Orthorhombic Li2ZnGeO4 from first principles

The starting structure is a calculated one from the Materials Cloud three-dimensional crystals database, as copied in the data set Massive Atomic Diversity.

Method
We optimised the atoms and lattice with plane-wave HSE06 in our DFT code, keeping the symmetry. For comparison we relaxed it with r2SCAN (our DFT code) and the machine-learned potential MACE-MPA-0.

Computing times, on virtual CPUs of a shared AMD EPYC server
Method | k-points | One run
HSE06 (our DFT code) | 4×5×5 | 85 s on 2 CPUs
HSE06 (VASP) | 3×3×3 | not given
r2SCAN (our DFT code) | 4×5×5 | 49 s on 1 CPU
r2SCAN+rVV10 (our DFT code) | 4×5×5 | 79 s on 2 CPUs
HISS (our DFT code) | 3×3×3 | 76 s on 1 CPU
MACE-MPA-0 | n/a | under 1 s on 1 CPU
One run is the wall time to compute the 16-atom cell from scratch, at fixed geometry with those k-points, plus any analysis of its bands, orbitals and charges, which differs between methods. Semilocal runs correct the energies, forces and stresses of HSE06 (VASP) and HISS (our DFT code) for a coarse k-mesh, and a single run's time leaves them out.

Structure
The crystal is orthorhombic (Pmn21). Its primitive cell in extended XYZ format, in Å:
16
Lattice="6.2442 0 0 0 5.4792 0 0 0 5.0366" pbc="T T T"
Li 1.556 4.566 5.035
Li 1.567 0.913 2.517
Li 4.689 4.566 5.035
Li 4.678 0.913 2.517
O 0 3.473 4.5
O 3.122 2.007 1.982
O 0 1.808 1.786
O 3.122 3.671 4.304
O 1.437 0.963 4.491
O 1.685 4.516 1.973
O 4.807 0.963 4.491
O 4.559 4.516 1.973
Zn 0 3.651 2.525
Zn 3.122 1.828 0.006
Ge 0 1.804 0.028
Ge 3.122 3.675 2.546

Properties
Property | HSE06 | r2SCAN | MACE-MPA-0
Band gap (eV) | 5.03 | 3.83 | n/a
Formation energy (eV/atom) | −1.952 | −2.043 | −2.010
Volume per atom (Å³) | 10.77 | 10.69 | 11.34
Bulk modulus (GPa) | n/a | n/a | 87
Harmonic-mean electron mass (m_e) | n/a | 0.393 | n/a
Harmonic-mean hole mass (m_e) | n/a | 1.39 | n/a

In HSE06 the gap is direct; the valence edge is mainly O p; the conduction edge is mainly O s and Zn s. The force field rigid-ion Morse disagrees on the bulk modulus, giving 113 GPa.

Stability
At 0 K, PBEsol in our DFT code finds no imaginary vibration at the zone centre.